Relaxed structures: Ta2W5

In Ta2W5, every Ta atom was replaced by Al, Ti, Nb or Mo. Each began in the structure of Ta2W5, and the atoms and the lattice relaxed within its symmetry.

Ta2W5 (R-3m), relaxed in LDA (VASP):
{"group": "R-3m", "cell": {"a": 4.476, "c": 19.205}, "sites": [["Ta", "6c", 0, 0, 0.2858], ["W", "3a", 0, 0, 0], ["W", "6c", 0, 0, 0.1416], ["W", "6c", 0, 0, 0.4309]]}

Al2W5 (R-3m), relaxed in LDA (VASP):
{"group": "R-3m", "cell": {"a": 4.415, "c": 18.807}, "sites": [["Al", "6c", 0, 0, 0.2838], ["W", "3a", 0, 0, 0], ["W", "6c", 0, 0, 0.1369], ["W", "6c", 0, 0, 0.4309]]}

Ti2W5 (R-3m), relaxed in r2SCAN (our DFT code):
{"group": "R-3m", "cell": {"a": 4.479, "c": 19.179}, "sites": [["Ti", "6c", 0, 0, 0.2872], ["W", "3a", 0, 0, 0], ["W", "6c", 0, 0, 0.1399], ["W", "6c", 0, 0, 0.4313]]}

Ti2W5 (R-3m), relaxed in PBEsol (our DFT code):
{"group": "R-3m", "cell": {"a": 4.448, "c": 19.088}, "sites": [["Ti", "6c", 0, 0, 0.2869], ["W", "3a", 0, 0, 0], ["W", "6c", 0, 0, 0.1402], ["W", "6c", 0, 0, 0.4309]]}

Ti2W5 (R-3m), relaxed in LDA (VASP):
{"group": "R-3m", "cell": {"a": 4.414, "c": 18.96}, "sites": [["Ti", "6c", 0, 0, 0.2869], ["W", "3a", 0, 0, 0], ["W", "6c", 0, 0, 0.1402], ["W", "6c", 0, 0, 0.4308]]}

Ti2W5 (R-3m), relaxed in OFR2 (VASP):
{"group": "R-3m", "cell": {"a": 4.461, "c": 19.13}, "sites": [["Ti", "6c", 0, 0, 0.2871], ["W", "3a", 0, 0, 0], ["W", "6c", 0, 0, 0.14], ["W", "6c", 0, 0, 0.4311]]}

Ti2W5 (R-3m), relaxed in HSE06 (our DFT code):
{"group": "R-3m", "cell": {"a": 4.478, "c": 19.069}, "sites": [["Ti", "6c", 0, 0, 0.2875], ["W", "3a", 0, 0, 0], ["W", "6c", 0, 0, 0.1397], ["W", "6c", 0, 0, 0.4313]]}

Nb2W5 (R-3m), relaxed in LDA (VASP):
{"group": "R-3m", "cell": {"a": 4.479, "c": 19.223}, "sites": [["Nb", "6c", 0, 0, 0.2855], ["W", "3a", 0, 0, 0], ["W", "6c", 0, 0, 0.1418], ["W", "6c", 0, 0, 0.4308]]}

Nb2W5 (R-3m), relaxed in OFR2 (VASP):
{"group": "R-3m", "cell": {"a": 4.508, "c": 19.349}, "sites": [["Nb", "6c", 0, 0, 0.2856], ["W", "3a", 0, 0, 0], ["W", "6c", 0, 0, 0.1418], ["W", "6c", 0, 0, 0.4306]]}

Nb2W5 (R-3m), relaxed in HSE06 (our DFT code):
{"group": "R-3m", "cell": {"a": 4.497, "c": 19.535}, "sites": [["Nb", "6c", 0, 0, 0.2857], ["W", "3a", 0, 0, 0], ["W", "6c", 0, 0, 0.1415], ["W", "6c", 0, 0, 0.431]]}

Mo2W5 (R-3m), relaxed in LDA (VASP):
{"group": "R-3m", "cell": {"a": 4.423, "c": 18.985}, "sites": [["Mo", "6c", 0, 0, 0.2858], ["W", "3a", 0, 0, 0], ["W", "6c", 0, 0, 0.1427], ["W", "6c", 0, 0, 0.4286]]}

Mo2W5 (R-3m), held on the lattice of Ta2W5, relaxed in LDA (VASP):
{"group": "R-3m", "cell": {"a": 4.476, "c": 19.205}, "sites": [["Mo", "6c", 0, 0, 0.2858], ["W", "3a", 0, 0, 0], ["W", "6c", 0, 0, 0.1427], ["W", "6c", 0, 0, 0.4287]]}

Mo2W5 (R-3m), held on the lattice of Ta2W5, relaxed in HSE06 (our DFT code):
{"group": "R-3m", "cell": {"a": 4.505, "c": 19.528}, "sites": [["Mo", "6c", 0, 0, 0.2857], ["W", "3a", 0, 0, 0], ["W", "6c", 0, 0, 0.143], ["W", "6c", 0, 0, 0.4285]]}
